Relaxed structures: Mg2SiO4

Hydrostatic pressure was applied to Mg2SiO4. The atoms and the lattice relaxed at each pressure.

Mg2SiO4 (I-42d), relaxed in r2SCAN (our DFT code):
{"group": "I-42d", "cell": {"a": 6.934, "c": 6.444}, "sites": [["Mg", "8d", 0.1851, 0.75, 0.625], ["O", "16e", 0.0157, 0.6992, 0.3849], ["Si", "4a", 0, 0, 0]]}

Mg2SiO4 (I-42d), relaxed in LDA (VASP):
{"group": "I-42d", "cell": {"a": 6.874, "c": 6.269}, "sites": [["Mg", "8d", 0.1989, 0.75, 0.625], ["O", "16e", 0.0273, 0.7049, 0.38], ["Si", "4a", 0, 0, 0]]}

Mg2SiO4 (I-42d), at 1.5 GPa, relaxed in r2SCAN (our DFT code):
{"group": "I-42d", "cell": {"a": 6.905, "c": 6.343}, "sites": [["Mg", "8d", 0.1954, 0.75, 0.625], ["O", "16e", 0.0241, 0.7016, 0.3821], ["Si", "4a", 0, 0, 0]]}

Mg2SiO4 (I-42d), at 1.5 GPa, relaxed in PBEsol (our DFT code):
{"group": "I-42d", "cell": {"a": 6.923, "c": 6.309}, "sites": [["Mg", "8d", 0.2002, 0.75, 0.625], ["O", "16e", 0.0275, 0.7034, 0.3804], ["Si", "4a", 0, 0, 0]]}

Mg2SiO4 (I-42d), at 1.5 GPa, relaxed in LDA (VASP):
{"group": "I-42d", "cell": {"a": 6.852, "c": 6.207}, "sites": [["Mg", "8d", 0.2027, 0.75, 0.625], ["O", "16e", 0.0302, 0.7064, 0.3785], ["Si", "4a", 0, 0, 0]]}

Mg2SiO4 (I-42d), at 1.5 GPa, relaxed in r2SCAN+D3(BJ)-ATM (our DFT code):
{"group": "I-42d", "cell": {"a": 6.888, "c": 6.293}, "sites": [["Mg", "8d", 0.1989, 0.75, 0.625], ["O", "16e", 0.0268, 0.7027, 0.381], ["Si", "4a", 0, 0, 0]]}

Mg2SiO4 (I-42d), at 3 GPa, relaxed in r2SCAN (our DFT code):
{"group": "I-42d", "cell": {"a": 6.882, "c": 6.279}, "sites": [["Mg", "8d", 0.2, 0.75, 0.625], ["O", "16e", 0.0276, 0.703, 0.3806], ["Si", "4a", 0, 0, 0]]}

Mg2SiO4 (I-42d), at 3 GPa, relaxed in PBEsol (our DFT code):
{"group": "I-42d", "cell": {"a": 6.898, "c": 6.255}, "sites": [["Mg", "8d", 0.2033, 0.75, 0.625], ["O", "16e", 0.0299, 0.7048, 0.3792], ["Si", "4a", 0, 0, 0]]}

Mg2SiO4 (I-42d), at 3 GPa, relaxed in LDA (VASP):
{"group": "I-42d", "cell": {"a": 6.83, "c": 6.159}, "sites": [["Mg", "8d", 0.2051, 0.75, 0.625], ["O", "16e", 0.032, 0.7077, 0.3773], ["Si", "4a", 0, 0, 0]]}

Mg2SiO4 (I-42d), at 3 GPa, relaxed in r2SCAN+D3(BJ)-ATM (our DFT code):
{"group": "I-42d", "cell": {"a": 6.866, "c": 6.239}, "sites": [["Mg", "8d", 0.2022, 0.75, 0.625], ["O", "16e", 0.0292, 0.704, 0.3798], ["Si", "4a", 0, 0, 0]]}

Mg2SiO4 (I-42d), at 6 GPa, relaxed in r2SCAN (our DFT code):
{"group": "I-42d", "cell": {"a": 6.84, "c": 6.187}, "sites": [["Mg", "8d", 0.2048, 0.75, 0.625], ["O", "16e", 0.0312, 0.7053, 0.3787], ["Si", "4a", 0, 0, 0]]}

Mg2SiO4 (I-42d), at 6 GPa, relaxed in PBEsol (our DFT code):
{"group": "I-42d", "cell": {"a": 6.852, "c": 6.17}, "sites": [["Mg", "8d", 0.2069, 0.75, 0.625], ["O", "16e", 0.0327, 0.7071, 0.3773], ["Si", "4a", 0, 0, 0]]}

Mg2SiO4 (I-42d), at 6 GPa, relaxed in LDA (VASP):
{"group": "I-42d", "cell": {"a": 6.787, "c": 6.083}, "sites": [["Mg", "8d", 0.208, 0.75, 0.625], ["O", "16e", 0.0342, 0.7099, 0.3756], ["Si", "4a", 0, 0, 0]]}

Mg2SiO4 (I-42d), at 6 GPa, relaxed in r2SCAN+D3(BJ)-ATM (our DFT code):
{"group": "I-42d", "cell": {"a": 6.824, "c": 6.156}, "sites": [["Mg", "8d", 0.206, 0.75, 0.625], ["O", "16e", 0.0321, 0.7062, 0.3781], ["Si", "4a", 0, 0, 0]]}
